Relaxed structures: TaNbN2

In TaNbN2, every Nb atom was replaced by V, Mo or W. Each began in the structure of TaNbN2, and the atoms and the lattice relaxed within its symmetry.

TaNbN2 (P3m1), unstable to distortion according to a learned potential, relaxed in PBE (VASP):
{"group": "P3m1", "cell": {"a": 3.169, "c": 12.128}, "sites": [["N", "1b", "1/3", "2/3", 0.1771], ["N", "1b", "1/3", "2/3", 0.678], ["N", "1c", "2/3", "1/3", 0.4282], ["N", "1c", "2/3", "1/3", 0.9285], ["Nb", "1b", "1/3", "2/3", 0.5151], ["Nb", "1c", "2/3", "1/3", 0.7638], ["Ta", "1b", "1/3", "2/3", 0.0136], ["Ta", "1c", "2/3", "1/3", 0.2656]]}

TaWN2 (P3m1), relaxed in PBE (VASP):
{"group": "P3m1", "cell": {"a": 3.053, "c": 12.462}, "sites": [["N", "1b", "1/3", "2/3", 0.1746], ["N", "1b", "1/3", "2/3", 0.6779], ["N", "1c", "2/3", "1/3", 0.4264], ["N", "1c", "2/3", "1/3", 0.9238], ["Ta", "1b", "1/3", "2/3", 0.0155], ["Ta", "1c", "2/3", "1/3", 0.2669], ["W", "1b", "1/3", "2/3", 0.5185], ["W", "1c", "2/3", "1/3", 0.7663]]}

TaWN2 (P3m1), held on the lattice of TaNbN2, relaxed in PBE (VASP):
{"group": "P3m1", "cell": {"a": 3.169, "c": 12.128}, "sites": [["N", "1b", "1/3", "2/3", 0.1766], ["N", "1b", "1/3", "2/3", 0.681], ["N", "1c", "2/3", "1/3", 0.4291], ["N", "1c", "2/3", "1/3", 0.9251], ["Ta", "1b", "1/3", "2/3", 0.0124], ["Ta", "1c", "2/3", "1/3", 0.2652], ["W", "1b", "1/3", "2/3", 0.5179], ["W", "1c", "2/3", "1/3", 0.7628]]}
